K2TaAsO6 (Fm-3m)

This crystal was derived from Li2TaNbO6 (R3; itself made from LiNbO3 by substitution) by replacing Nb by As, then replacing Li by K.

Structure relaxed by PBE in our DFT code. Also run on that structure: the hybrid HSE06@PBE (GPAW). Relaxed separately: the machine-learned potential MACE-MPA-0 and r2SCAN (our DFT code).

Computing times, on virtual CPUs of a shared Intel Xeon (Granite Rapids) server
Method | k-points | One run
PBE (our DFT code) | 7×7×7 | 2.5 min on 1 CPU
r2SCAN (our DFT code) | 7×7×7 | 21 s on 1 CPU
HSE06@PBE (GPAW) | 4×4×4 | not given
MACE-MPA-0 | n/a | under 1 s on 1 CPU
One run is the wall time to compute the 10-atom cell from scratch, at fixed geometry with those k-points, plus any analysis of its bands, orbitals and charges, which differs between methods.

{"space_group": "Fm-3m (No. 225)", "abc_angstrom": [7.779, 7.779, 7.779], "angles": [90, 90, 90], "sites": [["K", "8c", 0.25, 0.25, 0.25], ["O", "24e", 0, 0, 0.2419], ["As", "4a", 0, 0, 0], ["Ta", "4b", 0, 0, 0.5]]}

Ta has 6 O at 2.01 Å; As has 6 O at 1.88 Å.

Property | Method and value
Band gap (eV) | PBE gives 1.69, HSE06@PBE gives 3.44, r2SCAN gives 2.66
Formation energy (eV/atom) | PBE gives −1.927, MACE-MPA-0 gives −2.102, r2SCAN gives −2.175
Volume per atom (Å³) | PBE gives 11.77, MACE-MPA-0 gives 11.86, r2SCAN gives 11.36
Bulk modulus (GPa) | MACE-MPA-0 gives 161
Harmonic-mean electron mass (m_e) | PBE gives 0.356, r2SCAN gives 0.355
Highest TO phonon at Γ (cm⁻¹) | PBE gives 812, MACE-MPA-0 gives 786

In PBE the gap is nearly direct; the valence edge is mainly O p; the conduction edge is mainly As s, Ta d and O p.

At 0 K, PBE finds no imaginary vibration at the zone centre.